Relaxed structures: ZnSnO3

A second layer was laid on a sheet of ZnSnO3, in different stackings. The atoms and the in-plane lattice relaxed, and the threefold axis kept the layers from sliding.

A sheet of ZnSnO3, relaxed in r2SCAN+D3(BJ) (VASP):
5
Lattice="3.2438 0 0 -1.6219 2.8092 0 0 0 17.3222" pbc="T T F"
O 1.622 0.936 6.477
Sn 0 1.873 7.443
O 0 0 8.413
Zn 0 0 10.801
O 0 1.873 10.843

A sheet of ZnSnO3, relaxed in rev-vdW-DF2 (VASP):
5
Lattice="3.2694 0 0 -1.6347 2.8314 0 0 0 17.3222" pbc="T T F"
O 1.635 0.944 6.437
Sn 0 1.888 7.417
O 0 0 8.41
Zn 0 0 10.833
O 0 1.888 10.879

A sheet of ZnSnO3, relaxed in BEEF-vdW (VASP):
5
Lattice="3.2892 0 0 -1.6446 2.8485 0 0 0 17.3222" pbc="T T F"
O 1.645 0.95 6.33
Sn 0 1.899 7.316
O 0 0 8.318
Zn 0 0 10.989
O 0 1.899 11.025

A sheet of ZnSnO3, relaxed in LDA (SIESTA):
5
Lattice="3.2468 0 0 -1.6234 2.8118 0 0 0 17.3222" pbc="T T F"
O 1.623 0.937 6.521
Sn 0 1.875 7.504
O 0 0 8.488
Zn 0 0 10.704
O 0 1.875 10.76

A sheet of ZnSnO3, two layers, parallel, O over O, relaxed in r2SCAN+D3(BJ) (VASP):
10
Lattice="3.2431 0 0 -1.6216 2.8086 0 0 0 25.5852" pbc="T T F"
O 0 1.872 6.803
Sn 0 0 7.77
O 1.622 0.936 8.738
O 0 0 11.149
Zn 1.622 0.936 11.119
O 0 0 14.428
Sn 1.622 0.936 15.389
O 0 1.872 16.362
Zn 0 1.872 18.746
O 1.622 0.936 18.794

A sheet of ZnSnO3, two layers, parallel, O over O, relaxed in rev-vdW-DF2 (VASP):
10
Lattice="3.2692 0 0 -1.6346 2.8312 0 0 0 25.5852" pbc="T T F"
O 0 1.887 6.67
Sn 0 0 7.65
O 1.635 0.944 8.643
O 0 0 11.104
Zn 1.635 0.944 11.065
O 0 0 14.472
Sn 1.635 0.944 15.452
O 0 1.887 16.447
O 1.635 0.944 18.922
Zn 0 1.887 18.872

A sheet of ZnSnO3, two layers, parallel, O over O, relaxed in BEEF-vdW (VASP):
10
Lattice="3.2903 0 0 -1.6451 2.8494 0 0 0 25.5852" pbc="T T F"
O 0 1.9 6.319
Sn 0 0 7.304
O 1.645 0.95 8.306
O 0 0 11.002
Zn 1.645 0.95 10.966
O 0 0 14.633
Sn 1.645 0.95 15.62
O 0 1.9 16.621
Zn 0 1.9 19.242
O 1.645 0.95 19.282

A sheet of ZnSnO3, two layers, parallel, O over O, relaxed in LDA (SIESTA):
10
Lattice="3.2484 0 0 -1.6242 2.8132 0 0 0 25.5852" pbc="T T F"
O 0 1.875 7.042
Sn 0 0 8.024
O 1.624 0.938 9.003
O 0 0 11.241
Zn 1.624 0.938 11.221
O 0 0 14.28
Sn 1.624 0.938 15.262
O 0 1.875 16.245
O 1.624 0.938 18.519
Zn 0 1.875 18.46

A sheet of ZnSnO3, two layers, parallel, O over Zn, relaxed in r2SCAN+D3(BJ) (VASP):
10
Lattice="3.2542 0 0 -1.6271 2.8182 0 0 0 25.5852" pbc="T T F"
O 0 1.879 7.225
Sn 0 0 8.188
O 1.627 0.939 9.143
O 0 0 11.518
Zn 1.627 0.939 11.523
O 1.627 0.939 14.037
Sn 0 1.879 15.003
O 0 0 15.954
Zn 0 0 18.345
O 0 1.879 18.361

A sheet of ZnSnO3, two layers, parallel, O over Zn, relaxed in rev-vdW-DF2 (VASP):
10
Lattice="3.2788 0 0 -1.6394 2.8395 0 0 0 25.5852" pbc="T T F"
O 0 1.893 7.108
Sn 0 0 8.084
O 1.639 0.947 9.07
O 0 0 11.504
Zn 1.639 0.947 11.491
O 1.639 0.947 14.057
Sn 0 1.893 15.041
O 0 0 16.02
Zn 0 0 18.447
O 0 1.893 18.475

A sheet of ZnSnO3, two layers, parallel, O over Zn, relaxed in BEEF-vdW (VASP):
10
Lattice="3.2928 0 0 -1.6464 2.8516 0 0 0 25.5852" pbc="T T F"
O 0 1.901 6.656
Sn 0 0 7.64
O 1.646 0.951 8.641
O 0 0 11.324
Zn 1.646 0.951 11.296
O 1.646 0.951 14.277
Sn 0 1.901 15.269
O 0 0 16.265
Zn 0 0 18.951
O 0 1.901 18.977

A sheet of ZnSnO3, two layers, parallel, O over Zn, relaxed in LDA (SIESTA):
10
Lattice="3.2672 0 0 -1.6336 2.8295 0 0 0 25.5852" pbc="T T F"
O 0 1.886 7.461
Sn 0 0 8.436
O 1.634 0.943 9.396
O 0 0 11.595
Zn 1.634 0.943 11.609
O 1.634 0.943 13.917
Sn 0 1.886 14.9
O 0 0 15.851
Zn 0 0 18.055
O 0 1.886 18.077

A sheet of ZnSnO3, two layers, parallel, O over a deeper O, relaxed in r2SCAN+D3(BJ) (VASP):
10
Lattice="3.2497 0 0 -1.6249 2.8143 0 0 0 24.8852" pbc="T T F"
O 0 1.876 6.851
Sn 0 0 7.814
O 1.625 0.938 8.778
Zn 1.625 0.938 11.14
O 0 0 11.194
O 0 1.876 13.707
Sn 0 0 14.653
O 1.625 0.938 15.621
O 0 0 18.041
Zn 1.625 0.938 17.997

A sheet of ZnSnO3, two layers, parallel, O over a deeper O, relaxed in rev-vdW-DF2 (VASP):
10
Lattice="3.2745 0 0 -1.6372 2.8358 0 0 0 24.8852" pbc="T T F"
O 0 1.891 6.712
Sn 0 0 7.689
O 1.637 0.945 8.682
Zn 1.637 0.945 11.083
O 0 0 11.154
O 0 1.891 13.75
Sn 0 0 14.714
O 1.637 0.945 15.711
Zn 1.637 0.945 18.121
O 0 0 18.181

A sheet of ZnSnO3, two layers, parallel, O over a deeper O, relaxed in BEEF-vdW (VASP):
10
Lattice="3.2923 0 0 -1.6462 2.8512 0 0 0 24.8852" pbc="T T F"
O 0 1.901 6.256
Sn 0 0 7.241
O 1.646 0.95 8.243
O 0 0 10.923
Zn 1.646 0.95 10.871
O 0 1.901 14.003
Sn 0 0 14.987
O 1.646 0.95 15.988
Zn 1.646 0.95 18.622
O 0 0 18.663

A sheet of ZnSnO3, two layers, parallel, O over a deeper O, relaxed in LDA (SIESTA):
10
Lattice="3.2613 0 0 -1.6306 2.8243 0 0 0 24.8852" pbc="T T F"
O 0 1.883 7.134
Sn 0 0 8.108
O 1.631 0.941 9.091
Zn 1.631 0.941 11.288
O 0 0 11.379
O 0 1.883 13.519
Sn 0 0 14.462
O 1.631 0.941 15.447
Zn 1.631 0.941 17.648
O 0 0 17.722

A sheet of ZnSnO3, two layers, turned 180°, O over a deeper O, relaxed in r2SCAN+D3(BJ) (VASP):
10
Lattice="3.2462 0 0 -1.6231 2.8113 0 0 0 24.8852" pbc="T T F"
O 0 1.874 6.738
Sn 0 0 7.704
O 1.623 0.937 8.669
Zn 1.623 0.937 11.04
O 0 0 11.078
O 0 1.874 13.811
Sn 1.623 0.937 14.769
O 0 0 15.738
Zn 0 0 18.098
O 1.623 0.937 18.151

A sheet of ZnSnO3, two layers, turned 180°, O over a deeper O, relaxed in rev-vdW-DF2 (VASP):
10
Lattice="3.2708 0 0 -1.6354 2.8326 0 0 0 24.8852" pbc="T T F"
O 0 1.888 6.586
Sn 0 0 7.565
O 1.635 0.944 8.559
O 0 0 11.022
Zn 1.635 0.944 10.968
O 0 1.888 13.861
Sn 1.635 0.944 14.839
O 0 0 15.834
Zn 0 0 18.255
O 1.635 0.944 18.307

A sheet of ZnSnO3, two layers, turned 180°, O over a deeper O, relaxed in BEEF-vdW (VASP):
10
Lattice="3.2895 0 0 -1.6448 2.8488 0 0 0 24.8852" pbc="T T F"
O 0 1.899 6.117
Sn 0 0 7.102
O 1.645 0.95 8.105
O 0 0 10.804
Zn 1.645 0.95 10.761
O 0 1.899 14.109
Sn 1.645 0.95 15.099
O 0 0 16.1
Zn 0 0 18.783
O 1.645 0.95 18.816

A sheet of ZnSnO3, two layers, turned 180°, O over a deeper O, relaxed in LDA (SIESTA):
10
Lattice="3.2521 0 0 -1.6261 2.8164 0 0 0 24.8852" pbc="T T F"
O 0 1.878 6.978
Sn 0 0 7.958
O 1.626 0.939 8.936
Zn 1.626 0.939 11.143
O 0 0 11.185
O 0 1.878 13.649
Sn 1.626 0.939 14.632
O 0 0 15.611
Zn 0 0 17.825
O 1.626 0.939 17.88
